Relaxed structures: Ga3Al

Hydrostatic pressure was applied to Ga3Al. The atoms and the lattice relaxed at each pressure.

Ga3Al (I4/mmm), relaxed in PBE (GPAW):
{"group": "I4/mmm", "cell": {"a": 4.2, "c": 8.295}, "sites": [["Al", "2a", 0, 0, 0], ["Ga", "2b", 0, 0, 0.5], ["Ga", "4d", 0, 0.5, 0.25]]}

Ga3Al (I4/mmm), at 4 GPa, relaxed in PBE (GPAW):
{"group": "I4/mmm", "cell": {"a": 4.115, "c": 8.128}, "sites": [["Al", "2a", 0, 0, 0], ["Ga", "2b", 0, 0, 0.5], ["Ga", "4d", 0, 0.5, 0.25]]}

Ga3Al (I4/mmm), at 8 GPa, relaxed in PBE (GPAW):
{"group": "I4/mmm", "cell": {"a": 4.047, "c": 8.009}, "sites": [["Al", "2a", 0, 0, 0], ["Ga", "2b", 0, 0, 0.5], ["Ga", "4d", 0, 0.5, 0.25]]}

Ga3Al (I4/mmm), at 16 GPa, relaxed in PBE (GPAW):
{"group": "I4/mmm", "cell": {"a": 3.93, "c": 7.88}, "sites": [["Al", "2a", 0, 0, 0], ["Ga", "2b", 0, 0, 0.5], ["Ga", "4d", 0, 0.5, 0.25]]}
